Relaxed structures: TiPtO4

In TiPtO4, one O atom in 24 (next to 2 Pt and 1 Ti) was replaced by N, F or P. All runs used one cell of 36 atoms, in which the atoms and the lattice relaxed.

TiPtO4 (I41md), relaxed in r2SCAN+D3(BJ)-ATM:
{"group": "I4_1md", "cell": {"a": 6.486, "c": 6.079}, "sites": [["O", "8b", 0, 0.305, 0.2545], ["O", "8b", 0, 0.3062, 0.7392], ["Pt", "4a", 0, 0, 0.7498], ["Ti", "4a", 0, 0, 0.2431]]}

TiPtO4 (I41md), relaxed in r2SCANh:
{"group": "I4_1md", "cell": {"a": 6.471, "c": 6.066}, "sites": [["O", "8b", 0, 0.3052, 0.0042], ["O", "8b", 0, 0.3065, 0.4895], ["Pt", "4a", 0, 0, 0.4996], ["Ti", "4a", 0, 0, 0.9931]]}

N substituting for O (next to 2 Pt and 1 Ti) in TiPtO4 (I41md), 1 in 24, spin-polarized, relaxed in r2SCAN:
36
Lattice="0 6.5099 -0.0087 6.4943 0 0 3.2472 -3.2428 -9.1378" pbc="T T T"
O 4.522 3.269 -9.112
O 8.466 3.269 -9.112
O 6.494 -2.013 -7.667
N 6.494 1.97 -7.67
Ti 3.247 3.268 -7.661
O 3.247 -1.266 -7.589
Pt 6.494 0.056 -7.602
O 3.247 1.272 -7.593
O 4.5 3.241 -6.167
O 8.488 3.241 -6.167
Ti 3.247 0.006 -6.139
O 5.226 -0.002 -6.056
O 7.762 -0.002 -6.056
Pt 6.494 3.186 -6.124
O 3.247 -1.262 -4.64
Ti 6.494 -0.046 -4.598
O 3.247 1.265 -4.643
Pt 3.247 3.254 -4.575
O 6.494 1.961 -4.544
O 6.494 4.522 -4.527
O 1.258 0.001 -3.106
Pt 3.247 0.006 -3.06
O 5.236 0.001 -3.106
Ti 6.494 3.25 -3.118
O 1.983 3.275 -3.026
O 4.511 3.275 -3.026
O 6.494 1.989 -1.593
Ti 3.247 3.355 -1.574
O 6.494 4.503 -1.59
Pt 6.494 -0.008 -1.518
O 3.247 1.302 -1.544
O 3.247 5.268 -1.507
Ti 3.247 0.159 -0.075
O 1.993 3.247 -0.067
O 4.502 3.247 -0.067
Pt 6.494 3.247 -0.008

N substituting for O (next to 2 Pt and 1 Ti) in TiPtO4 (I41md), 1 in 24, spin-polarized, relaxed in PBEsol:
36
Lattice="0 6.4946 -0.0069 6.4862 0 0 3.2431 -3.2376 -9.0971" pbc="T T T"
O 4.514 3.261 -9.071
O 8.458 3.261 -9.071
O 6.486 -1.992 -7.631
O 3.243 -1.264 -7.555
Pt 6.486 0.065 -7.567
O 3.243 1.267 -7.559
N 6.486 1.968 -7.641
Ti 3.243 3.258 -7.625
Ti 3.243 0.003 -6.105
O 4.499 3.235 -6.139
Pt 6.486 3.178 -6.099
O 8.473 3.235 -6.139
O 5.221 0.001 -6.03
O 7.751 0.001 -6.03
O 3.243 -1.266 -4.621
Ti 6.486 -0.042 -4.573
O 3.243 1.265 -4.621
Pt 3.243 3.244 -4.553
O 6.486 1.954 -4.528
O 6.486 4.507 -4.511
O 1.262 -0.002 -3.094
O 5.224 -0.002 -3.094
Ti 6.486 3.244 -3.102
Pt 3.243 0.003 -3.043
O 1.98 3.264 -3.013
O 4.506 3.264 -3.013
O 6.486 1.98 -1.586
Ti 3.243 3.332 -1.563
O 6.486 4.496 -1.584
Pt 6.486 -0.008 -1.512
O 3.243 1.292 -1.535
O 3.243 5.251 -1.497
Ti 3.243 0.14 -0.057
O 1.984 3.239 -0.067
O 4.502 3.239 -0.067
Pt 0 3.24 -0.005

N substituting for O (next to 2 Pt and 1 Ti) in TiPtO4 (I41md), 1 in 24, spin-polarized, relaxed in r2SCAN+D3(BJ)-ATM:
36
Lattice="0 6.4979 -0.0085 6.4829 0 0 3.2414 -3.2371 -9.1274" pbc="T T T"
O 4.515 3.262 -9.101
O 8.451 3.262 -9.101
O 6.483 -2.008 -7.658
N 6.483 1.968 -7.662
Ti 3.241 3.261 -7.652
O 3.241 -1.265 -7.581
Pt 6.483 0.055 -7.594
O 3.241 1.27 -7.585
O 4.492 3.235 -6.159
O 8.473 3.235 -6.159
Ti 3.241 0.005 -6.131
Pt 6.483 3.181 -6.117
O 5.216 -0.002 -6.05
O 7.749 -0.002 -6.05
O 3.241 -1.26 -4.635
Ti 6.483 -0.045 -4.593
O 3.241 1.263 -4.637
Pt 3.241 3.247 -4.569
O 6.483 1.957 -4.54
O 6.483 4.514 -4.522
O 1.256 0.001 -3.103
Pt 3.241 0.006 -3.056
O 5.227 0.001 -3.103
Ti 6.483 3.244 -3.114
O 1.979 3.268 -3.023
O 4.504 3.268 -3.023
O 6.483 1.985 -1.591
Ti 3.241 3.346 -1.571
O 6.483 4.495 -1.588
Pt 6.483 -0.009 -1.517
O 3.241 1.301 -1.543
O 3.241 5.258 -1.504
Ti 3.241 0.157 -0.074
O 1.989 3.241 -0.067
O 4.494 3.241 -0.067
Pt 6.483 3.241 -0.008

N substituting for O (next to 2 Pt and 1 Ti) in TiPtO4 (I41md), 1 in 24, spin-polarized, relaxed in r2SCANh:
36
Lattice="0 6.4848 -0.0091 6.4672 0 0 3.2336 -3.2297 -9.1091" pbc="T T T"
O 4.503 3.255 -9.085
O 8.431 3.255 -9.085
O 6.467 -2.01 -7.643
O 3.234 -1.26 -7.567
Pt 6.467 0.048 -7.58
O 3.234 1.268 -7.571
N 6.467 1.962 -7.643
Ti 3.234 3.256 -7.637
Ti 3.234 0.006 -6.12
O 4.48 3.228 -6.146
Pt 6.467 3.178 -6.104
O 8.454 3.228 -6.146
O 5.205 -0.002 -6.04
O 7.73 -0.002 -6.04
O 3.234 -1.255 -4.623
Ti 6.467 -0.044 -4.584
O 3.234 1.26 -4.626
Pt 3.234 3.242 -4.562
O 6.467 1.957 -4.531
O 6.467 4.507 -4.513
O 1.251 0.003 -3.094
Pt 3.234 0.007 -3.053
O 5.216 0.003 -3.094
Ti 6.467 3.238 -3.107
O 1.975 3.262 -3.018
O 4.492 3.262 -3.018
O 6.467 1.982 -1.585
Ti 3.234 3.342 -1.569
O 6.467 4.486 -1.582
Pt 6.467 -0.008 -1.515
O 3.234 1.298 -1.54
O 3.234 5.249 -1.506
Ti 3.234 0.156 -0.079
O 1.986 3.236 -0.065
O 4.481 3.236 -0.065
Pt 6.467 3.235 -0.009

F substituting for O (next to 2 Pt and 1 Ti) in TiPtO4 (I41md), 1 in 24, relaxed in r2SCAN:
36
Lattice="0 6.5612 -0.0045 6.4872 0 0 3.2436 -3.2744 -9.1492" pbc="T T T"
O 4.529 3.283 -9.118
O 8.445 3.283 -9.118
O 6.487 -2.098 -7.67
F 6.487 2.023 -7.682
Ti 3.244 3.268 -7.661
O 3.244 -1.291 -7.604
Pt 6.487 -0.09 -7.642
O 3.244 1.272 -7.605
Ti 3.244 -0.014 -6.157
O 4.49 3.281 -6.153
O 8.484 3.281 -6.153
O 5.22 -0.028 -6.073
O 7.755 -0.028 -6.073
Pt 6.487 3.319 -6.045
O 3.244 1.272 -4.657
O 3.244 -1.274 -4.637
Ti 6.487 0.024 -4.638
Pt 3.244 3.282 -4.569
O 6.487 2.014 -4.524
O 6.487 4.566 -4.52
O 1.245 -0.005 -3.115
Pt 3.244 0.009 -3.077
O 5.242 -0.005 -3.115
Ti 6.487 3.269 -3.064
O 1.98 3.302 -3.015
O 4.507 3.302 -3.015
O 3.244 1.332 -1.553
O 6.487 1.99 -1.587
Ti 3.244 3.39 -1.568
O 6.487 4.543 -1.581
Pt 6.487 -0.015 -1.518
O 3.244 5.318 -1.498
Ti 3.244 0.165 -0.168
O 1.989 3.259 -0.082
O 4.499 3.259 -0.082
Pt 6.487 3.26 -0.007

F substituting for O (next to 2 Pt and 1 Ti) in TiPtO4 (I41md), 1 in 24, relaxed in PBEsol:
36
Lattice="0 6.5509 -0.0053 6.4751 0 0 3.2376 -3.268 -9.1095" pbc="T T T"
O 4.523 3.284 -9.079
O 8.427 3.284 -9.079
O 6.475 -2.099 -7.633
O 3.238 -1.29 -7.572
Pt 6.475 -0.095 -7.612
O 3.238 1.27 -7.574
F 6.475 2.014 -7.646
Ti 3.238 3.261 -7.628
Ti 3.238 -0.017 -6.13
O 5.21 -0.032 -6.053
O 7.74 -0.032 -6.053
O 4.486 3.276 -6.127
O 8.465 3.276 -6.127
Pt 6.475 3.314 -6.015
O 3.238 -1.275 -4.616
Ti 6.475 0.022 -4.62
O 3.238 1.275 -4.639
O 6.475 2.008 -4.502
Pt 3.238 3.278 -4.548
O 6.475 4.565 -4.494
O 1.245 -0.005 -3.101
Pt 3.238 0.011 -3.061
O 5.23 -0.005 -3.101
Ti 6.475 3.265 -3.051
O 1.976 3.301 -3.004
O 4.499 3.301 -3.004
O 3.238 1.341 -1.555
O 6.475 1.981 -1.581
Ti 3.238 3.387 -1.561
O 6.475 4.54 -1.574
Pt 6.475 -0.015 -1.508
O 3.238 5.313 -1.49
Ti 3.238 0.172 -0.175
O 1.98 3.254 -0.083
O 4.495 3.254 -0.083
Pt 6.475 3.253 -0.006

F substituting for O (next to 2 Pt and 1 Ti) in TiPtO4 (I41md), 1 in 24, relaxed in r2SCAN+D3(BJ)-ATM:
36
Lattice="0 6.5481 -0.0046 6.4756 0 0 3.2378 -3.2676 -9.1393" pbc="T T T"
O 4.522 3.275 -9.108
O 8.429 3.275 -9.108
O 6.476 -2.092 -7.661
F 6.476 2.02 -7.675
Ti 3.238 3.262 -7.653
O 3.238 -1.29 -7.596
Pt 6.476 -0.089 -7.634
O 3.238 1.271 -7.597
Ti 3.238 -0.014 -6.15
O 5.209 -0.027 -6.067
O 7.742 -0.027 -6.067
O 4.482 3.274 -6.146
O 8.469 3.274 -6.146
Pt 6.476 3.313 -6.039
O 3.238 1.27 -4.651
O 3.238 -1.271 -4.632
Ti 6.476 0.023 -4.632
Pt 3.238 3.276 -4.564
O 6.476 2.008 -4.519
O 6.476 4.558 -4.516
O 1.243 -0.004 -3.111
Pt 3.238 0.009 -3.073
O 5.233 -0.004 -3.111
Ti 6.476 3.261 -3.06
O 1.975 3.296 -3.013
O 4.5 3.296 -3.013
O 3.238 1.332 -1.553
O 6.476 1.985 -1.585
Ti 3.238 3.383 -1.566
O 6.476 4.534 -1.58
Pt 6.476 -0.016 -1.516
O 3.238 5.307 -1.496
Ti 3.238 0.165 -0.167
O 1.985 3.252 -0.082
O 4.491 3.252 -0.082
Pt 6.476 3.254 -0.007

P substituting for O (next to 2 Pt and 1 Ti) in TiPtO4 (I41md), 1 in 24, spin-polarized, relaxed in r2SCAN:
36
Lattice="0 6.6342 -0.018 6.4882 0 0 3.2441 -3.2919 -9.2207" pbc="T T T"
O 4.506 -3.227 -9.207
O 8.47 -3.227 -9.207
P 6.488 1.955 -7.812
O 6.488 -2.235 -7.728
O 3.244 -1.297 -7.66
Pt 6.488 -0.163 -7.665
O 3.244 1.289 -7.663
Ti 3.244 3.346 -7.745
Ti 3.244 -0.009 -6.203
O 4.483 3.322 -6.197
O 8.493 3.322 -6.197
O 5.223 -0.114 -6.097
O 7.753 -0.114 -6.097
Pt 6.488 3.272 -6.071
O 3.244 -1.288 -4.68
O 3.244 1.309 -4.729
Ti 6.488 -0.026 -4.601
Pt 3.244 3.335 -4.614
O 6.488 2.027 -4.505
O 6.488 4.69 -4.424
O 1.262 0.044 -3.147
Pt 3.244 0.037 -3.142
O 5.226 0.044 -3.147
Ti 6.488 3.373 -3.125
O 1.985 3.404 -3.045
O 4.504 3.404 -3.045
O 3.244 1.424 -1.709
O 6.488 2.034 -1.608
Ti 3.244 3.494 -1.635
O 6.488 4.597 -1.566
O 3.244 5.445 -1.55
Pt 6.488 0.024 -1.539
Ti 3.244 0.322 -0.243
O 2.003 3.207 -0.084
O 4.485 3.207 -0.084
Pt 0 3.276 -0.009

P substituting for O (next to 2 Pt and 1 Ti) in TiPtO4 (I41md), 1 in 24, spin-polarized, relaxed in PBEsol:
36
Lattice="0 6.6145 -0.0271 6.4698 0 0 3.2349 -3.2694 -9.1875" pbc="T T T"
O 4.506 -3.219 -9.168
O 8.434 -3.219 -9.168
Pt 3.235 -0.002 -9.197
P 6.47 1.969 -7.806
O 6.47 -2.214 -7.695
Ti 3.235 3.335 -7.72
O 3.235 -1.286 -7.637
Pt 6.47 -0.147 -7.639
O 3.235 1.298 -7.641
Ti 3.235 -0.017 -6.181
O 4.469 3.319 -6.178
O 8.47 3.319 -6.178
O 5.211 -0.109 -6.08
O 7.729 -0.109 -6.08
Pt 6.47 3.265 -6.055
O 3.235 -1.275 -4.659
O 3.235 1.312 -4.716
Ti 6.47 -0.027 -4.584
Pt 3.235 3.332 -4.598
O 6.47 2.014 -4.5
O 6.47 4.671 -4.425
O 1.261 0.046 -3.136
O 5.208 0.046 -3.136
Pt 3.235 0.05 -3.13
Ti 6.47 3.352 -3.119
O 1.977 3.406 -3.041
O 4.493 3.406 -3.041
O 3.235 1.447 -1.716
O 6.47 2.029 -1.604
Ti 3.235 3.498 -1.638
O 6.47 4.578 -1.567
Pt 6.47 0.015 -1.53
O 3.235 5.448 -1.547
Ti 3.235 0.342 -0.264
O 1.998 3.212 -0.088
O 4.472 3.212 -0.088

P substituting for O (next to 2 Pt and 1 Ti) in TiPtO4 (I41md), 1 in 24, spin-polarized, relaxed in r2SCAN+D3(BJ)-ATM:
36
Lattice="0 6.62 -0.0181 6.4751 0 0 3.2376 -3.2846 -9.2099" pbc="T T T"
O 4.498 -3.219 -9.197
O 8.452 -3.219 -9.197
P 6.475 1.952 -7.804
O 6.475 -2.23 -7.717
O 3.238 -1.295 -7.651
Pt 6.475 -0.163 -7.656
O 3.238 1.289 -7.655
Ti 3.238 3.334 -7.736
Ti 3.238 -0.013 -6.196
O 4.474 3.315 -6.189
O 8.476 3.315 -6.189
O 5.212 -0.113 -6.09
O 7.738 -0.113 -6.09
Pt 6.475 3.265 -6.063
O 3.238 -1.285 -4.674
O 3.238 1.306 -4.724
Ti 6.475 -0.025 -4.597
Pt 3.238 3.328 -4.609
O 6.475 2.021 -4.499
O 6.475 4.681 -4.421
O 1.26 0.043 -3.143
Pt 3.238 0.038 -3.138
O 5.215 0.043 -3.143
Ti 6.475 3.367 -3.12
O 1.98 3.397 -3.041
O 4.496 3.397 -3.041
O 3.238 1.424 -1.71
O 6.475 2.029 -1.606
Ti 3.238 3.487 -1.632
O 6.475 4.588 -1.564
Pt 6.475 0.024 -1.537
O 3.238 5.435 -1.547
Ti 3.238 0.324 -0.243
O 1.999 3.198 -0.084
O 4.476 3.198 -0.084
Pt 0 3.269 -0.008

P substituting for O (next to 2 Pt and 1 Ti) in TiPtO4 (I41md), 1 in 24, spin-polarized, relaxed in r2SCANh:
36
Lattice="0 6.6069 -0.0177 6.4613 0 0 3.2306 -3.2786 -9.1917" pbc="T T T"
O 4.485 -3.209 -9.181
O 8.438 -3.209 -9.181
P 6.461 1.945 -7.786
O 6.461 -2.235 -7.704
Ti 3.231 3.335 -7.721
O 3.231 -1.29 -7.638
Pt 6.461 -0.168 -7.642
O 3.231 1.286 -7.641
Ti 3.231 -0.006 -6.183
O 4.464 3.308 -6.176
O 8.459 3.308 -6.176
O 5.202 -0.112 -6.08
O 7.721 -0.112 -6.08
Pt 6.461 3.259 -6.051
O 3.231 -1.282 -4.664
O 3.231 1.302 -4.711
Ti 6.461 -0.028 -4.588
Pt 3.231 3.322 -4.602
O 6.461 2.02 -4.489
O 6.461 4.672 -4.41
O 1.255 0.043 -3.134
Pt 3.231 0.037 -3.134
O 5.206 0.043 -3.134
Ti 6.461 3.359 -3.112
O 1.977 3.387 -3.037
O 4.484 3.387 -3.037
O 3.231 1.415 -1.703
O 6.461 2.026 -1.599
Ti 3.231 3.478 -1.628
O 6.461 4.58 -1.558
O 3.231 5.422 -1.55
Pt 6.461 0.025 -1.535
Ti 3.231 0.316 -0.242
O 1.996 3.195 -0.08
O 4.465 3.195 -0.08
Pt 0 3.265 -0.009
